Relaxed structures: Ba4Zn

In Ba4Zn, every Zn atom was replaced by Mg, Cd or Hg. Each began in the structure of Ba4Zn, and the atoms and the lattice relaxed within its symmetry.

Ba4Zn (I4/m), relaxed in BEEF-vdW (VASP):
{"group": "I4/m", "cell": {"a": 10.898, "c": 4.253}, "sites": [["Ba", "8h", 0.0663, 0.7475, 0.5], ["Zn", "2a", 0, 0, 0]]}

Ba4Zn (I4/m), relaxed in r2SCAN+SOC (our DFT code):
{"group": "I4/m", "cell": {"a": 10.993, "c": 4.21}, "sites": [["Ba", "8h", 0.059, 0.7524, 0.5], ["Zn", "2a", 0, 0, 0]]}

Ba4Mg (I4/m), relaxed in PBEsol (our DFT code):
{"group": "I4/m", "cell": {"a": 10.778, "c": 4.339}, "sites": [["Ba", "8h", 0.0752, 0.7362, 0.5], ["Mg", "2a", 0, 0, 0]]}

Ba4Cd (I4/m), relaxed in PBEsol (our DFT code):
{"group": "I4/m", "cell": {"a": 10.727, "c": 4.236}, "sites": [["Ba", "8h", 0.0698, 0.7444, 0.5], ["Cd", "2a", 0, 0, 0]]}

Ba4Hg (I4/m), relaxed in PBEsol (our DFT code):
{"group": "I4/m", "cell": {"a": 10.686, "c": 4.193}, "sites": [["Ba", "8h", 0.0678, 0.7475, 0.5], ["Hg", "2a", 0, 0, 0]]}

Ba4Hg (I4/m), relaxed in BEEF-vdW (VASP):
{"group": "I4/m", "cell": {"a": 10.984, "c": 4.336}, "sites": [["Ba", "8h", 0.0684, 0.744, 0.5], ["Hg", "2a", 0, 0, 0]]}

Ba4Hg (I4/m), relaxed in r2SCAN+SOC (our DFT code):
{"group": "I4/m", "cell": {"a": 11.066, "c": 4.26}, "sites": [["Ba", "8h", 0.0597, 0.7513, 0.5], ["Hg", "2a", 0, 0, 0]]}

Ba4Hg (I4/m), relaxed in HSE06 (our DFT code):
{"group": "I4/m", "cell": {"a": 11.107, "c": 4.345}, "sites": [["Ba", "8h", 0.0639, 0.7504, 0.5], ["Hg", "2a", 0, 0, 0]]}

Ba4Hg (I4/m), held on the lattice of Ba4Zn, relaxed in r2SCAN (our DFT code):
{"group": "I4/m", "cell": {"a": 11.001, "c": 4.213}, "sites": [["Ba", "8h", 0.06, 0.7493, 0.5], ["Hg", "2a", 0, 0, 0]]}

Ba4Hg (I4/m), held on the lattice of Ba4Zn, relaxed in PBEsol (our DFT code):
{"group": "I4/m", "cell": {"a": 10.593, "c": 4.114}, "sites": [["Ba", "8h", 0.068, 0.7462, 0.5], ["Hg", "2a", 0, 0, 0]]}
